Relaxed structures: CoNi2Cu

In CoNi2Cu, every Cu atom was replaced by Ru or Pd. Each began in the structure of CoNi2Cu, and the atoms and the lattice relaxed within its symmetry.

CoNi2Cu (Cmmm), spin-polarized, relaxed in PBE (VASP):
{"group": "Cmmm", "cell": {"a": 5.05, "b": 7.066, "c": 2.498}, "sites": [["Co", "2c", 0, 0.5, 0.5], ["Cu", "2d", 0, 0, 0.5], ["Ni", "4e", 0.25, 0.25, 0]]}

CoNi2Pd (Cmmm), held on the lattice of CoNi2Cu, spin-polarized, relaxed in PBE (VASP):
{"group": "Cmmm", "cell": {"a": 5.05, "b": 7.066, "c": 2.498}, "sites": [["Co", "2c", 0, 0.5, 0.5], ["Ni", "4e", 0.25, 0.25, 0], ["Pd", "2d", 0, 0, 0.5]]}
